Relaxed structures: HfGe2

Biaxial strain was applied to HfGe2 in the (010) plane. Positive strain is tensile. The atoms and the rest of the lattice relaxed, so that the only stress is the imposed one.

HfGe2 (Cmcm), relaxed in vdW-DF3-opt1 (Quantum ESPRESSO):
{"group": "Cmcm", "cell": {"a": 3.778, "b": 14.813, "c": 3.75}, "sites": [["Ge", "4c", 0, 0.2502, 0.25], ["Ge", "4c", 0, 0.439, 0.75], ["Hf", "4c", 0, 0.1051, 0.75]]}

HfGe2 (Cmcm), relaxed in r2SCAN+SOC (our DFT code):
{"group": "Cmcm", "cell": {"a": 3.783, "b": 15.019, "c": 3.753}, "sites": [["Ge", "4c", 0, 0.2504, 0.75], ["Ge", "4c", 0, 0.4408, 0.25], ["Hf", "4c", 0, 0.1064, 0.25]]}

HfGe2 (Cmcm), relaxed in optB88-vdW (CP2K):
{"group": "Cmcm", "cell": {"a": 3.857, "b": 15.189, "c": 3.819}, "sites": [["Ge", "4c", 0, 0.2502, 0.75], ["Ge", "4c", 0, 0.4377, 0.25], ["Hf", "4c", 0, 0.106, 0.25]]}

HfGe2 (Cmcm), -1.5% biaxial strain in the (010) plane, relaxed in r2SCAN (our DFT code):
{"group": "Cmcm", "cell": {"a": 3.727, "b": 15.232, "c": 3.698}, "sites": [["Ge", "4c", 0, 0.2504, 0.25], ["Ge", "4c", 0, 0.4417, 0.75], ["Hf", "4c", 0, 0.1074, 0.75]]}

HfGe2 (Cmcm), -1.5% biaxial strain in the (010) plane, relaxed in PBEsol (our DFT code):
{"group": "Cmcm", "cell": {"a": 3.72, "b": 14.945, "c": 3.696}, "sites": [["Ge", "4c", 0, 0.2503, 0.25], ["Ge", "4c", 0, 0.44, 0.75], ["Hf", "4c", 0, 0.1058, 0.75]]}

HfGe2 (Cmcm), -1.5% biaxial strain in the (010) plane, relaxed in vdW-DF3-opt1 (Quantum ESPRESSO):
{"group": "Cmcm", "cell": {"a": 3.721, "b": 15.017, "c": 3.693}, "sites": [["Ge", "4c", 0, 0.2502, 0.25], ["Ge", "4c", 0, 0.44, 0.75], ["Hf", "4c", 0, 0.1061, 0.75]]}

HfGe2 (Cmcm), -1.5% biaxial strain in the (010) plane, relaxed in optB88-vdW (CP2K):
{"group": "Cmcm", "cell": {"a": 3.799, "b": 15.391, "c": 3.761}, "sites": [["Ge", "4c", 0, 0.2503, 0.25], ["Ge", "4c", 0, 0.4387, 0.75], ["Hf", "4c", 0, 0.1069, 0.75]]}

HfGe2 (Cmcm), -3% biaxial strain in the (010) plane, relaxed in r2SCAN (our DFT code):
{"group": "Cmcm", "cell": {"a": 3.671, "b": 15.457, "c": 3.642}, "sites": [["Ge", "4c", 0, 0.2505, 0.75], ["Ge", "4c", 0, 0.4427, 0.25], ["Hf", "4c", 0, 0.1085, 0.25]]}

HfGe2 (Cmcm), -3% biaxial strain in the (010) plane, relaxed in PBEsol (our DFT code):
{"group": "Cmcm", "cell": {"a": 3.663, "b": 15.157, "c": 3.64}, "sites": [["Ge", "4c", 0, 0.2504, 0.25], ["Ge", "4c", 0, 0.4411, 0.75], ["Hf", "4c", 0, 0.1069, 0.75]]}

HfGe2 (Cmcm), -3% biaxial strain in the (010) plane, relaxed in vdW-DF3-opt1 (Quantum ESPRESSO):
{"group": "Cmcm", "cell": {"a": 3.664, "b": 15.229, "c": 3.637}, "sites": [["Ge", "4c", 0, 0.2503, 0.75], ["Ge", "4c", 0, 0.4411, 0.25], ["Hf", "4c", 0, 0.1071, 0.25]]}

HfGe2 (Cmcm), -3% biaxial strain in the (010) plane, relaxed in optB88-vdW (CP2K):
{"group": "Cmcm", "cell": {"a": 3.742, "b": 15.596, "c": 3.704}, "sites": [["Ge", "4c", 0, 0.2503, 0.25], ["Ge", "4c", 0, 0.4397, 0.75], ["Hf", "4c", 0, 0.1079, 0.75]]}

HfGe2 (Cmcm), -4.5% biaxial strain in the (010) plane, relaxed in r2SCAN (our DFT code):
{"group": "Cmcm", "cell": {"a": 3.614, "b": 15.678, "c": 3.585}, "sites": [["Ge", "4c", 0, 0.2505, 0.25], ["Ge", "4c", 0, 0.4437, 0.75], ["Hf", "4c", 0, 0.1097, 0.75]]}

HfGe2 (Cmcm), -4.5% biaxial strain in the (010) plane, relaxed in PBEsol (our DFT code):
{"group": "Cmcm", "cell": {"a": 3.607, "b": 15.383, "c": 3.584}, "sites": [["Ge", "4c", 0, 0.2505, 0.25], ["Ge", "4c", 0, 0.4423, 0.75], ["Hf", "4c", 0, 0.1082, 0.75]]}

HfGe2 (Cmcm), -4.5% biaxial strain in the (010) plane, relaxed in vdW-DF3-opt1 (Quantum ESPRESSO):
{"group": "Cmcm", "cell": {"a": 3.608, "b": 15.461, "c": 3.581}, "sites": [["Ge", "4c", 0, 0.2504, 0.25], ["Ge", "4c", 0, 0.4424, 0.75], ["Hf", "4c", 0, 0.1086, 0.75]]}

HfGe2 (Cmcm), -4.5% biaxial strain in the (010) plane, relaxed in LDA (GPAW):
{"group": "Cmcm", "cell": {"a": 3.574, "b": 15.291, "c": 3.554}, "sites": [["Ge", "4c", 0, 0.2504, 0.25], ["Ge", "4c", 0, 0.4423, 0.75], ["Hf", "4c", 0, 0.1084, 0.75]]}

HfGe2 (Cmcm), -4.5% biaxial strain in the (010) plane, relaxed in r2SCAN+SOC (our DFT code):
{"group": "Cmcm", "cell": {"a": 3.613, "b": 15.666, "c": 3.584}, "sites": [["Ge", "4c", 0, 0.2505, 0.25], ["Ge", "4c", 0, 0.4437, 0.75], ["Hf", "4c", 0, 0.1096, 0.75]]}

HfGe2 (Cmcm), -4.5% biaxial strain in the (010) plane, relaxed in HSE06 (our DFT code):
{"group": "Cmcm", "cell": {"a": 3.62, "b": 15.598, "c": 3.582}, "sites": [["Ge", "4c", 0, 0.2506, 0.75], ["Ge", "4c", 0, 0.4431, 0.25], ["Hf", "4c", 0, 0.1091, 0.25]]}

HfGe2 (Cmcm), -4.5% biaxial strain in the (010) plane, relaxed in optB88-vdW (CP2K):
{"group": "Cmcm", "cell": {"a": 3.684, "b": 15.811, "c": 3.647}, "sites": [["Ge", "4c", 0, 0.2505, 0.25], ["Ge", "4c", 0, 0.4409, 0.75], ["Hf", "4c", 0, 0.1091, 0.75]]}

HfGe2 (Cmcm), -4.5% biaxial strain in the (010) plane, other dimensions held, relaxed in r2SCAN (our DFT code):
{"group": "Cmcm", "cell": {"a": 3.614, "b": 15.032, "c": 3.585}, "sites": [["Ge", "4c", 0, 0.2505, 0.25], ["Ge", "4c", 0, 0.4423, 0.75], ["Hf", "4c", 0, 0.1073, 0.75]]}

HfGe2 (Cmcm), -4.5% biaxial strain in the (010) plane, other dimensions held, relaxed in PBEsol (our DFT code):
{"group": "Cmcm", "cell": {"a": 3.607, "b": 14.734, "c": 3.584}, "sites": [["Ge", "4c", 0, 0.2504, 0.25], ["Ge", "4c", 0, 0.4406, 0.75], ["Hf", "4c", 0, 0.1059, 0.75]]}

HfGe2 (Cmcm), -4.5% biaxial strain in the (010) plane, other dimensions held, relaxed in vdW-DF3-opt1 (Quantum ESPRESSO):
{"group": "Cmcm", "cell": {"a": 3.608, "b": 14.813, "c": 3.581}, "sites": [["Ge", "4c", 0, 0.2503, 0.25], ["Ge", "4c", 0, 0.4407, 0.75], ["Hf", "4c", 0, 0.1063, 0.75]]}

HfGe2 (Cmcm), -4.5% biaxial strain in the (010) plane, other dimensions held, relaxed in optB88-vdW (CP2K):
{"group": "Cmcm", "cell": {"a": 3.684, "b": 15.19, "c": 3.647}, "sites": [["Ge", "4c", 0, 0.2504, 0.25], ["Ge", "4c", 0, 0.4399, 0.75], ["Hf", "4c", 0, 0.1069, 0.75]]}
